Crystal record: MgLaYAl (P-43m)

MgLaYAl was derived from MgLaYAl (F-43m) by rearranging the Mg and Al atoms into a pattern of space group P-43m.

We optimised the atoms and lattice with plane-wave r2SCAN in our DFT code, keeping the symmetry. We then ran the hybrid HSE06 (our DFT code) on the result. For comparison we relaxed it with PBEsol (our DFT code) and the machine-learned potential MACE-MPA-0.

Computing times, on virtual CPUs of a shared AMD EPYC server
Method | k-points | One run
r2SCAN (our DFT code) | 4×4×4 | 57 s on 1 CPU
r2SCAN (VASP) | 4×4×4 | not given
PBEsol (our DFT code) | 4×4×4 | 36 s on 1 CPU
revTPSS (VASP) | 4×4×4 | not given
HSE06 (our DFT code) | 4×4×4 | 96 s on 6 CPUs
HSE03 (our DFT code) | 4×4×4 | 96 s on 6 CPUs
MACE-MPA-0 | n/a | under 1 s on 1 CPU
One run is the wall time to compute the 16-atom cell from scratch, at fixed geometry with those k-points, plus any analysis of its bands, orbitals and charges, which differs between methods.

HSE06 tends to make a metal's bands too wide and its moments too large, so a GGA is often nearer to measurement. The density of states is a broadened average over interpolated bands, and can be 20% or more from the value at the Fermi level itself.

The crystal is cubic, P-43m (No. 215), with a = 7.598 Å. Its sites are Mg 3d (0, 0, 1/2), 1a (0, 0, 0); Al 1b (1/2, 1/2, 1/2), 3c (0, 1/2, 1/2); Y 4e (0.260, 0.260, 0.260); La 4e (0.254, 0.254, 0.746).

At 0 K, PBEsol finds no imaginary vibration at the zone centre. In r2SCAN another ordering, of space group F-43m, lies 15 meV/atom lower.

Formation energy (eV/atom): r2SCAN gives −0.290, PBEsol gives −0.252, MACE-MPA-0 gives −0.264
Volume per atom (Å³): r2SCAN gives 27.41, PBEsol gives 26.25, MACE-MPA-0 gives 27.18
Bulk modulus (GPa): PBEsol gives 48, MACE-MPA-0 gives 47
Density of states within 0.4 eV of E_F (states/eV per atom): r2SCAN gives 0.69, HSE06 gives 0.57, PBEsol gives 0.78
Shear modulus (GPa): PBEsol gives 28, MACE-MPA-0 gives 27
Debye temperature from elasticity (K): PBEsol gives 280, MACE-MPA-0 gives 276

It has no band gap in r2SCAN, and the states at the Fermi level are mainly Y d and La d. It has none in HSE06 or HSE03 either.